RbBaCO3F (P-6m2)

This crystal was built from RbSrCO3F (P-6m2) by replacing Sr by Ba.

Method
r2SCAN: meta-GGA DFT (our DFT code), gave the structure
HSE06: hybrid DFT (Quantum ESPRESSO), at the r2SCAN geometry
PBEsol: plane-wave DFT (VASP), relaxed for itself
HISS+SOC: hybrid DFT (our DFT code), at the r2SCAN geometry

Computing times, on virtual CPUs of a shared AMD EPYC server
Method | k-points | One run
r2SCAN (our DFT code) | 6×6×6 | 33 s on 1 CPU
PBEsol (VASP) | 6×6×6 | not given
r2SCAN+D3(BJ) (our DFT code) | 6×6×6 | 28 s on 1 CPU
HSE06 (Quantum ESPRESSO) | 3×3×3 | not given
HISS+SOC (our DFT code) | 3×3×3 | 2.4 min on 1 CPU
HSE06+BSE (VASP) | 6×6×6 | not given
One run is the wall time to compute the 7-atom cell from scratch, at fixed geometry with those k-points, plus any analysis of its bands, orbitals and charges, which differs between methods. The time of a method with +BSE in its name includes its semilocal bands and screening, but not the run whose gap it borrows.

The formation energy's elemental references include diamond-cubic C. HISS is a doubly range-separated hybrid on PBE, with exact exchange only at middle range.

Structure
The crystal is hexagonal (P-6m2). Its primitive cell in POSCAR format:
RbBaCO3F
1.0
2.7629 0 4.7855
-5.5258 0 0
0 -5.0523 0
C O F Rb Ba
1 3 1 1 1
Direct
0.6667 0.3333 0.5
0.8017 0.1983 0.5
0.3966 0.1983 0.5
0.8017 0.6034 0.5
0.3333 0.6667 0
0 0 0
0.3333 0.6667 0.5

Ba has 2 F at 2.53 and 6 O at 2.78 Å; C has 3 O at 1.29 Å.

Properties
Band gap (eV): r2SCAN gives 4.57, HSE06 gives 5.68, PBEsol gives 4.11, HISS+SOC gives 6.62
Formation energy (eV/atom): r2SCAN gives −2.575, PBEsol gives −2.459
Volume per atom (Å³): r2SCAN gives 19.09, PBEsol gives 18.67
Harmonic-mean electron mass (m_e): r2SCAN gives 0.580, PBEsol gives 0.567
Mean electronic permittivity: r2SCAN gives 2.30, PBEsol gives 2.45
Highest TO phonon at Γ (cm⁻¹): r2SCAN gives 1414, PBEsol gives 1403

In r2SCAN the gap is direct; the valence edge is mainly O p. Excitons were added by the Bethe-Salpeter equation (HSE06+BSE, in VASP), on PBEsol bands moved rigidly to the gap of HSE06. In tests, such excitons' binding energies lay up to 35% above those of published calculations. The ions are held still. In a polar crystal their screening weakens the real binding, at times severalfold if it is well under 1 eV. The equation's k-mesh and limited bands can put its refractive index 5% off, or 10% near the absorption edge. HSE06's gap is often 1 to 3 eV too narrow in a wide-gap crystal, and about 1 eV in a thin film, which puts the excitons too low by as much, and an index up to 15% too high. In HSE06+BSE, the lowest direct exciton's binding energy is 1.92 eV and the mean refractive index at 589 nm is 1.63. The binding energy counts from the smallest direct gap, and that exciton is dark or weak. The cohesive energies that follow leave out zero-point motion and spin-orbit coupling. Auxiliary-field quantum Monte Carlo (AFQMC, in our DFT code with VASP) gives a cohesive energy of 5.32 ± 0.08 eV/atom at the r2SCAN geometry, while PBEsol gives 5.68, r2SCAN gives 5.37, Hartree-Fock gives 3.58 and the RPA on Hartree-Fock's orbitals gives 4.99.

Stability
At 0 K, r2SCAN finds no imaginary vibration at the zone centre, though PBEsol finds it unstable against strain.